Relaxed structures: HfZr7N8O4

In HfZr7N8O4, every Zr atom was replaced by Ti or Ge. Each began in the structure of HfZr7N8O4, and the atoms and the lattice relaxed within its symmetry.

HfZr7N8O4 (Imm2), relaxed in PBEsol:
{"group": "Imm2", "cell": {"a": 5.641, "b": 11.28, "c": 10.987}, "sites": [["Hf", "2a", 0, 0, 0.821], ["N", "8e", 0.2495, 0.1246, 0.7512], ["N", "8e", 0.2498, 0.1249, 0.2494], ["O", "2a", 0, 0, 0.998], ["O", "2b", 0, 0.5, 0.0002], ["O", "4d", 0, 0.2486, 0.5003], ["Zr", "2a", 0, 0, 0.1763], ["Zr", "2b", 0, 0.5, 0.1784], ["Zr", "2b", 0, 0.5, 0.8221], ["Zr", "4d", 0, 0.2497, 0.6781], ["Zr", "4d", 0, 0.2499, 0.3225]]}

HfTi7N8O4 (Imm2), relaxed in PBEsol:
{"group": "Imm2", "cell": {"a": 5.349, "b": 10.688, "c": 10.004}, "sites": [["Hf", "2a", 0, 0, 0.8223], ["N", "8e", 0.2456, 0.3718, 0.2426], ["N", "8e", 0.2487, 0.3748, 0.7541], ["O", "2a", 0, 0, 0.0153], ["O", "2b", 0, 0.5, 0.9983], ["O", "4d", 0, 0.2598, 0.4985], ["Ti", "2a", 0, 0, 0.1925], ["Ti", "2b", 0, 0.5, 0.1771], ["Ti", "2b", 0, 0.5, 0.8183], ["Ti", "4d", 0, 0.2509, 0.3166], ["Ti", "4d", 0, 0.254, 0.6797]]}

HfTi7N8O4 (Imm2), relaxed in r2SCAN:
{"group": "Imm2", "cell": {"a": 5.364, "b": 10.72, "c": 10.06}, "sites": [["Hf", "2a", 0, 0, 0.8228], ["N", "8e", 0.2456, 0.3718, 0.2429], ["N", "8e", 0.2487, 0.3749, 0.7539], ["O", "2a", 0, 0, 0.0149], ["O", "2b", 0, 0.5, 0.9984], ["O", "4d", 0, 0.2598, 0.4985], ["Ti", "2a", 0, 0, 0.1915], ["Ti", "2b", 0, 0.5, 0.1766], ["Ti", "2b", 0, 0.5, 0.819], ["Ti", "4d", 0, 0.251, 0.3171], ["Ti", "4d", 0, 0.2541, 0.6791]]}

HfGe7N8O4 (Imm2), unstable to distortion according to a learned potential, relaxed in PBEsol:
{"group": "Imm2", "cell": {"a": 5.247, "b": 10.485, "c": 9.946}, "sites": [["Ge", "2a", 0, 0, 0.8084], ["Ge", "2b", 0, 0.5, 0.1735], ["Ge", "2b", 0, 0.5, 0.8266], ["Ge", "4d", 0, 0.2516, 0.6803], ["Ge", "4d", 0, 0.255, 0.3272], ["Hf", "2a", 0, 0, 0.1715], ["N", "8e", 0.2421, 0.3689, 0.761], ["N", "8e", 0.2481, 0.3758, 0.2429], ["O", "2a", 0, 0, 0.9829], ["O", "2b", 0, 0.5, 0.9999], ["O", "4d", 0, 0.2779, 0.5033]]}

HfGe7N8O4 (Imm2), unstable to distortion according to a learned potential, relaxed in r2SCAN:
{"group": "Imm2", "cell": {"a": 5.238, "b": 10.467, "c": 9.902}, "sites": [["Ge", "2a", 0, 0, 0.8075], ["Ge", "2b", 0, 0.5, 0.1739], ["Ge", "2b", 0, 0.5, 0.8267], ["Ge", "4d", 0, 0.2512, 0.6809], ["Ge", "4d", 0, 0.2549, 0.3267], ["Hf", "2a", 0, 0, 0.1716], ["N", "8e", 0.2415, 0.3686, 0.7612], ["N", "8e", 0.248, 0.3759, 0.2429], ["O", "2a", 0, 0, 0.9819], ["O", "2b", 0, 0.5, 0.0001], ["O", "4d", 0, 0.2742, 0.5033]]}

HfTi7N8O4 (Imm2), held on the lattice of HfZr7N8O4, relaxed in HSE06:
{"group": "Imm2", "cell": {"a": 5.652, "b": 11.304, "c": 10.999}, "sites": [["Hf", "2a", 0, 0, 0.8277], ["N", "8e", 0.2374, 0.3761, 0.2541], ["N", "8e", 0.2403, 0.3791, 0.7436], ["O", "2a", 0, 0, 0.0148], ["O", "2b", 0, 0.5, 0.0007], ["O", "4d", 0, 0.2766, 0.4985], ["Ti", "2a", 0, 0, 0.1802], ["Ti", "2b", 0, 0.5, 0.1757], ["Ti", "2b", 0, 0.5, 0.8212], ["Ti", "4d", 0, 0.2738, 0.323], ["Ti", "4d", 0, 0.2781, 0.6729]]}

HfTi7N8O4 (Imm2), held on the lattice of HfZr7N8O4, relaxed in PBEsol:
{"group": "Imm2", "cell": {"a": 5.641, "b": 11.28, "c": 10.987}, "sites": [["Hf", "2a", 0, 0, 0.8267], ["N", "8e", 0.2401, 0.3748, 0.2529], ["N", "8e", 0.2427, 0.3777, 0.745], ["O", "2a", 0, 0, 0.0135], ["O", "2b", 0, 0.5, 0.0003], ["O", "4d", 0, 0.2718, 0.4986], ["Ti", "2a", 0, 0, 0.181], ["Ti", "2b", 0, 0.5, 0.176], ["Ti", "2b", 0, 0.5, 0.8208], ["Ti", "4d", 0, 0.2685, 0.3221], ["Ti", "4d", 0, 0.2724, 0.6744]]}

HfTi7N8O4 (Imm2), held on the lattice of HfZr7N8O4, relaxed in r2SCAN:
{"group": "Imm2", "cell": {"a": 5.671, "b": 11.341, "c": 11.028}, "sites": [["Hf", "2a", 0, 0, 0.8271], ["N", "8e", 0.239, 0.3756, 0.2538], ["N", "8e", 0.2417, 0.3784, 0.7442], ["O", "2a", 0, 0, 0.0132], ["O", "2b", 0, 0.5, 0.0004], ["O", "4d", 0, 0.2743, 0.4987], ["Ti", "2a", 0, 0, 0.1803], ["Ti", "2b", 0, 0.5, 0.176], ["Ti", "2b", 0, 0.5, 0.8211], ["Ti", "4d", 0, 0.2715, 0.3227], ["Ti", "4d", 0, 0.2754, 0.6737]]}
